Cu5Pt5InPb (Pmm2)

This crystal was modelled from Pt5Sn (Cmmm) by making a 1 + 1 superlattice of Sn and Pb (010) planes, then replacing Sn by In, then making a 2 + 2 superlattice of Pt and Cu (010) planes (on the ordered crystal's own axes).

Method
The geometry is from r2SCAN (our DFT code, 500 eV cutoff) under symmetry constraints. Single-point runs followed with the hybrid HSE06 (our DFT code). Values from the machine-learned potential MACE-MPA-0 follow a separate relaxation.

Computing times, on virtual CPUs of a shared Intel Xeon server
Method | k-points | One run
r2SCAN (our DFT code) | 8×4×3 | 5 min on 4 CPUs
r2SCAN (VASP) | 8×4×3 | not given
HSE06 (our DFT code) | 8×4×3 | 7.4 min on 16 CPUs
MACE-MPA-0 | n/a | under 1 s on 1 CPU
One run is the wall time to compute the 24-atom cell from scratch, at fixed geometry with those k-points, plus any analysis of its bands, orbitals and charges, which differs between methods.

HSE06 tends to make a metal's bands too wide and its moments too large, so a GGA is often nearer to measurement. The density of states is a broadened average over interpolated bands, and can be 20% or more from the value at the Fermi level itself.

Properties
Property | r2SCAN | HSE06 | MACE-MPA-0
Formation energy (eV/atom) | −0.100 | n/a | −0.085
Volume per atom (Å³) | 14.91 | n/a | 15.39
Density of states within 0.4 eV of E_F (states/eV per atom) | 0.40 | 0.31 | n/a

It has no band gap in r2SCAN. It has none in HSE06 either.

Structure
Orthorhombic, Pmm2 (No. 25), with a = 3.985 Å, b = 11.719 Å, c = 7.664 Å
Pb 1c (1/2, 0, 0.767), 1c (1/2, 0, 0.249)
In 1d (1/2, 1/2, 0.992), 1d (1/2, 1/2, 0.501)
Cu 1a (0, 0, 0.997), 1b (0, 1/2, 0.755), 2g (0, 0.3316, 0.990), 2g (0, 0.1828, 0.761), 2h (1/2, 0.1853, 0.989), 2h (1/2, 1/3, 0.754)
Pt 1a (0, 0, 0.516), 1b (0, 1/2, 0.236), 2g (0, 0.3357, 0.514), 2g (0, 0.1701, 0.229), 2h (1/2, 0.1742, 0.517), 2h (1/2, 0.3308, 0.240)